Crystal record: Sc3InGaN5 (I4mm)

Sc3InGaN5 was built from Sc3InAlN5 (I4mm; itself made from ScN by substitution) by replacing Al by Ga.

How was it computed?
Structure relaxed by PBEsol in the program VASP. Relaxed separately: the machine-learned potential PET-OMAD-S.

Computing times, on virtual CPUs of a shared server
Method | k-points | One run
PBEsol (VASP) | 7×7×7 | 2.9 min on 1 CPU
PET-OMAD-S | n/a | under 1 s on 1 CPU
One run is the wall time to compute the 10-atom cell from scratch, at fixed geometry with those k-points, plus any analysis of its bands, orbitals and charges, which differs between methods.

What does the calculation predict?
Method | Band gap (eV) | Formation energy (eV/atom) | Volume per atom (Å³) | Harmonic-mean electron mass (m_e)
PBEsol | 0.39 | −1.197 | 11.23 | 0.258
PET-OMAD-S | n/a | −1.201 | 11.18 | n/a

In PBEsol the valence edge is mainly N p; the conduction edge is mainly Sc d.

What is known of its stability?
At 0 K, PET-OMAD-S finds it unstable, with imaginary vibration at the zone centre (down to 48i cm⁻¹).

Where are the atoms?
Tetragonal, I4mm (No. 107), with a = 3.168 Å, c = 22.374 Å
N 2a (0, 0, 0.0992), 2a (0, 0, 0.6928), 2a (0, 0, 0.2993), 2a (0, 0, 0.9046), 2a (0, 0, 0.5032)
Ga 2a (0, 0, 0.5989)
Sc 2a (0, 0, 0.0043), 2a (0, 0, 0.1947), 2a (0, 0, 0.4033)
In 2a (0, 0, 0.7996)

Sc has 6 N at 2.13 to 2.34 Å; In has 6 N at 2.24 to 2.39 Å; Ga has 6 N at 2.10 to 2.24 Å.